Relaxed structures: La2Pt4AlSi3

In La2Pt4AlSi3, one Si atom in 9 (4-fold site) was replaced by Ge, In or Pb. All runs used one cell of 30 atoms, in which the atoms and the lattice relaxed.

La2Pt4AlSi3 (C222), relaxed in r2SCAN:
{"group": "C222", "cell": {"a": 6.067, "b": 6.078, "c": 10.052}, "sites": [["Al", "2c", 0, 0.5, 0.5], ["La", "4k", 0.25, 0.25, 0.7481], ["Pt", "2a", 0, 0, 0], ["Pt", "2b", 0, 0.5, 0], ["Pt", "4k", 0.25, 0.25, 0.3699], ["Si", "2d", 0, 0, 0.5], ["Si", "4k", 0.25, 0.25, 0.1265]]}

La2Pt4AlSi3 (C222), relaxed in PBEsol:
{"group": "C222", "cell": {"a": 6.02, "b": 6.034, "c": 9.995}, "sites": [["Al", "2c", 0, 0.5, 0.5], ["La", "4k", 0.25, 0.25, 0.2517], ["Pt", "2a", 0, 0, 0], ["Pt", "2b", 0, 0.5, 0], ["Pt", "4k", 0.25, 0.25, 0.6303], ["Si", "2d", 0, 0, 0.5], ["Si", "4k", 0.25, 0.25, 0.8723]]}

Ge substituting for Si (4-fold site) in La2Pt4AlSi3 (C222), 1 in 9, relaxed in r2SCAN:
{"group": "C222", "cell": {"a": 6.101, "b": 18.198, "c": 10.069}, "sites": [["Al", "2c", 0, 0.5, 0.5], ["Al", "4h", 0, 0.1669, 0.5], ["Ge", "2d", 0, 0, 0.5], ["La", "4k", 0.25, 0.25, 0.7485], ["La", "8l", 0.25, 0.4168, 0.2511], ["Pt", "2a", 0, 0, 0], ["Pt", "2b", 0, 0.5, 0], ["Pt", "4g", 0, 0.1735, 0], ["Pt", "4g", 0, 0.3392, 0], ["Pt", "4k", 0.25, 0.25, 0.3701], ["Pt", "8l", 0.2434, 0.4144, 0.6326], ["Si", "4h", 0, 0.3325, 0.5], ["Si", "4k", 0.25, 0.25, 0.1278], ["Si", "8l", 0.2414, 0.0837, 0.8746]]}

Ge substituting for Si (4-fold site) in La2Pt4AlSi3 (C222), 1 in 9, relaxed in PBEsol:
{"group": "C222", "cell": {"a": 6.056, "b": 18.064, "c": 10.009}, "sites": [["Al", "2c", 0, 0.5, 0.5], ["Al", "4h", 0, 0.1666, 0.5], ["Ge", "2d", 0, 0, 0.5], ["La", "4k", 0.25, 0.25, 0.7484], ["La", "8l", 0.2498, 0.4168, 0.2507], ["Pt", "2a", 0, 0, 0], ["Pt", "2b", 0, 0.5, 0], ["Pt", "4g", 0, 0.1726, 0], ["Pt", "4g", 0, 0.3379, 0], ["Pt", "4k", 0.25, 0.25, 0.3701], ["Pt", "8l", 0.2434, 0.4144, 0.633], ["Si", "4h", 0, 0.3325, 0.5], ["Si", "4k", 0.25, 0.25, 0.1289], ["Si", "8l", 0.242, 0.0837, 0.8738]]}

Ge substituting for Si (4-fold site) in La2Pt4AlSi3 (C222), 1 in 9, relaxed in HSE06:
{"group": "C222", "cell": {"a": 6.095, "b": 18.134, "c": 10.04}, "sites": [["Al", "2c", 0, 0.5, 0.5], ["Al", "4h", 0, 0.1663, 0.5], ["Ge", "2d", 0, 0, 0.5], ["La", "4k", 0.25, 0.25, 0.7469], ["La", "8l", 0.2497, 0.0832, 0.2513], ["Pt", "2a", 0, 0, 0], ["Pt", "2b", 0, 0.5, 0], ["Pt", "4g", 0, 0.176, 0], ["Pt", "4g", 0, 0.3404, 0], ["Pt", "4k", 0.25, 0.25, 0.3713], ["Pt", "8l", 0.2439, 0.4146, 0.6328], ["Si", "4h", 0, 0.3329, 0.5], ["Si", "4k", 0.25, 0.25, 0.1296], ["Si", "8l", 0.2384, 0.0842, 0.8748]]}

In substituting for Si (4-fold site) in La2Pt4AlSi3 (C222), 1 in 9, relaxed in r2SCAN:
{"group": "C222", "cell": {"a": 6.123, "b": 18.257, "c": 10.137}, "sites": [["Al", "2c", 0, 0.5, 0.5], ["Al", "4h", 0, 0.166, 0.5], ["In", "2d", 0, 0, 0.5], ["La", "4k", 0.25, 0.25, 0.7492], ["La", "8l", 0.2481, 0.4159, 0.2466], ["Pt", "2a", 0, 0, 0], ["Pt", "2b", 0, 0.5, 0], ["Pt", "4g", 0, 0.1755, 0], ["Pt", "4g", 0, 0.3397, 0], ["Pt", "4k", 0.25, 0.25, 0.3699], ["Pt", "8l", 0.232, 0.4109, 0.6392], ["Si", "4h", 0, 0.3307, 0.5], ["Si", "4k", 0.25, 0.25, 0.1287], ["Si", "8l", 0.2392, 0.0841, 0.8768]]}

In substituting for Si (4-fold site) in La2Pt4AlSi3 (C222), 1 in 9, relaxed in PBEsol:
{"group": "C222", "cell": {"a": 6.077, "b": 18.123, "c": 10.08}, "sites": [["Al", "2c", 0, 0.5, 0.5], ["Al", "4h", 0, 0.1656, 0.5], ["In", "2d", 0, 0, 0.5], ["La", "4k", 0.25, 0.25, 0.7492], ["La", "8l", 0.2484, 0.416, 0.2462], ["Pt", "2a", 0, 0, 0], ["Pt", "2b", 0, 0.5, 0], ["Pt", "4g", 0, 0.1746, 0], ["Pt", "4g", 0, 0.3385, 0], ["Pt", "4k", 0.25, 0.25, 0.3699], ["Pt", "8l", 0.2314, 0.4109, 0.6393], ["Si", "4h", 0, 0.3307, 0.5], ["Si", "4k", 0.25, 0.25, 0.1297], ["Si", "8l", 0.2398, 0.0841, 0.8761]]}

In substituting for Si (4-fold site) in La2Pt4AlSi3 (C222), 1 in 9, relaxed in HSE06:
{"group": "C222", "cell": {"a": 6.12, "b": 18.203, "c": 10.111}, "sites": [["Al", "2c", 0, 0.5, 0.5], ["Al", "4h", 0, 0.1654, 0.5], ["In", "2d", 0, 0, 0.5], ["La", "4k", 0.25, 0.25, 0.7476], ["La", "8l", 0.2486, 0.416, 0.2465], ["Pt", "2a", 0, 0, 0], ["Pt", "2b", 0, 0.5, 0], ["Pt", "4g", 0, 0.1777, 0], ["Pt", "4g", 0, 0.3407, 0], ["Pt", "4k", 0.25, 0.25, 0.3713], ["Pt", "8l", 0.2321, 0.4112, 0.6396], ["Si", "4h", 0, 0.3313, 0.5], ["Si", "4k", 0.25, 0.25, 0.1308], ["Si", "8l", 0.2362, 0.0847, 0.8771]]}

Pb substituting for Si (4-fold site) in La2Pt4AlSi3 (C222), 1 in 9, relaxed in r2SCAN:
{"group": "C222", "cell": {"a": 6.128, "b": 18.342, "c": 10.146}, "sites": [["Al", "2c", 0, 0.5, 0.5], ["Al", "4h", 0, 0.1687, 0.5], ["La", "4k", 0.25, 0.25, 0.7512], ["La", "8l", 0.2484, 0.4154, 0.2459], ["Pb", "2d", 0, 0, 0.5], ["Pt", "2a", 0, 0, 0], ["Pt", "2b", 0, 0.5, 0], ["Pt", "4g", 0, 0.1744, 0], ["Pt", "4g", 0, 0.3397, 0], ["Pt", "4k", 0.25, 0.25, 0.3682], ["Pt", "8l", 0.2279, 0.4092, 0.6391], ["Si", "4h", 0, 0.3296, 0.5], ["Si", "4k", 0.25, 0.25, 0.1272], ["Si", "8l", 0.2399, 0.0838, 0.877]]}

Pb substituting for Si (4-fold site) in La2Pt4AlSi3 (C222), 1 in 9, relaxed in PBEsol:
{"group": "C222", "cell": {"a": 6.087, "b": 18.196, "c": 10.082}, "sites": [["Al", "2c", 0, 0.5, 0.5], ["Al", "4h", 0, 0.1681, 0.5], ["La", "4k", 0.25, 0.25, 0.751], ["La", "8l", 0.2484, 0.4155, 0.2454], ["Pb", "2d", 0, 0, 0.5], ["Pt", "2a", 0, 0, 0], ["Pt", "2b", 0, 0.5, 0], ["Pt", "4g", 0, 0.1738, 0], ["Pt", "4g", 0, 0.3385, 0], ["Pt", "4k", 0.25, 0.25, 0.3683], ["Pt", "8l", 0.2278, 0.4093, 0.6393], ["Si", "4h", 0, 0.3295, 0.5], ["Si", "4k", 0.25, 0.25, 0.1283], ["Si", "8l", 0.2403, 0.0838, 0.8764]]}

Pb substituting for Si (4-fold site) in La2Pt4AlSi3 (C222), 1 in 9, relaxed in HSE06:
{"group": "C222", "cell": {"a": 6.129, "b": 18.254, "c": 10.119}, "sites": [["Al", "2c", 0, 0.5, 0.5], ["Al", "4h", 0, 0.168, 0.5], ["La", "4k", 0.25, 0.25, 0.7493], ["La", "8l", 0.249, 0.4154, 0.246], ["Pb", "2d", 0, 0, 0.5], ["Pt", "2a", 0, 0, 0], ["Pt", "2b", 0, 0.5, 0], ["Pt", "4g", 0, 0.1769, 0], ["Pt", "4g", 0, 0.3408, 0], ["Pt", "4k", 0.25, 0.25, 0.3697], ["Pt", "8l", 0.2289, 0.4099, 0.6394], ["Si", "4h", 0, 0.3304, 0.5], ["Si", "4k", 0.25, 0.25, 0.1294], ["Si", "8l", 0.2369, 0.0844, 0.8773]]}

Pb substituting for Si (4-fold site) in La2Pt4AlSi3 (C222), 1 in 9, relaxed in HSEsol:
{"group": "C222", "cell": {"a": 6.08, "b": 18.118, "c": 10.061}, "sites": [["Al", "2c", 0, 0.5, 0.5], ["Al", "4h", 0, 0.1678, 0.5], ["La", "4k", 0.25, 0.25, 0.749], ["La", "8l", 0.2489, 0.4156, 0.2462], ["Pb", "2d", 0, 0, 0.5], ["Pt", "2a", 0, 0, 0], ["Pt", "2b", 0, 0.5, 0], ["Pt", "4g", 0, 0.1771, 0], ["Pt", "4g", 0, 0.3407, 0], ["Pt", "4k", 0.25, 0.25, 0.3698], ["Pt", "8l", 0.2294, 0.41, 0.6394], ["Si", "4h", 0, 0.3304, 0.5], ["Si", "4k", 0.25, 0.25, 0.13], ["Si", "8l", 0.2365, 0.0845, 0.877]]}
